Relaxed structures: Mn5Ru

In Mn5Ru, every Ru atom was replaced by Co or Cu. Each began in the structure of Mn5Ru, and the atoms and the lattice relaxed within its symmetry.

Mn5Ru (Amm2), relaxed in vdW-DF2 (VASP):
{"group": "Amm2", "cell": {"a": 4.115, "b": 2.608, "c": 13.378}, "sites": [["Mn", "2a", 0, 0, 0.3374], ["Mn", "2a", 0, 0, 0.6597], ["Mn", "2a", 0, 0, 0.9985], ["Mn", "2b", 0.5, 0, 0.1068], ["Mn", "2b", 0.5, 0, 0.4495], ["Ru", "2b", 0.5, 0, 0.7778]]}

Mn5Ru (Amm2), relaxed in LDA (our DFT code):
{"group": "Amm2", "cell": {"a": 3.96, "b": 2.503, "c": 12.848}, "sites": [["Mn", "2a", 0, 0, 0.0013], ["Mn", "2a", 0, 0, 0.3393], ["Mn", "2a", 0, 0, 0.6631], ["Mn", "2b", 0.5, 0, 0.5509], ["Mn", "2b", 0.5, 0, 0.8932], ["Ru", "2b", 0.5, 0, 0.2224]]}

Mn5Co (Amm2), relaxed in vdW-DF2 (VASP):
{"group": "Amm2", "cell": {"a": 4.035, "b": 2.521, "c": 13.213}, "sites": [["Co", "2b", 0.5, 0, 0.2218], ["Mn", "2a", 0, 0, 0.3343], ["Mn", "2a", 0, 0, 0.6669], ["Mn", "2a", 0, 0, 0.9992], ["Mn", "2b", 0.5, 0, 0.5581], ["Mn", "2b", 0.5, 0, 0.89]]}

Mn5Co (Amm2), relaxed in LDA (our DFT code):
{"group": "Amm2", "cell": {"a": 3.879, "b": 2.421, "c": 12.69}, "sites": [["Co", "2b", 0.5, 0, 0.2219], ["Mn", "2a", 0, 0, 0.3341], ["Mn", "2a", 0, 0, 0.6671], ["Mn", "2a", 0, 0, 0.9994], ["Mn", "2b", 0.5, 0, 0.5581], ["Mn", "2b", 0.5, 0, 0.8897]]}

Mn5Co (Amm2), relaxed in r2SCAN+rVV10 (our DFT code):
{"group": "Amm2", "cell": {"a": 3.921, "b": 2.438, "c": 12.821}, "sites": [["Co", "2b", 0.5, 0, 0.7779], ["Mn", "2a", 0, 0, 0.0011], ["Mn", "2a", 0, 0, 0.3329], ["Mn", "2a", 0, 0, 0.6661], ["Mn", "2b", 0.5, 0, 0.1104], ["Mn", "2b", 0.5, 0, 0.4413]]}

Mn5Co (Amm2), relaxed in HSE06 (our DFT code):
{"group": "Amm2", "cell": {"a": 3.869, "b": 2.432, "c": 12.783}, "sites": [["Co", "2b", 0.5, 0, 0.7783], ["Mn", "2a", 0, 0, 0.0012], ["Mn", "2a", 0, 0, 0.3329], ["Mn", "2a", 0, 0, 0.6651], ["Mn", "2b", 0.5, 0, 0.1114], ["Mn", "2b", 0.5, 0, 0.4409]]}
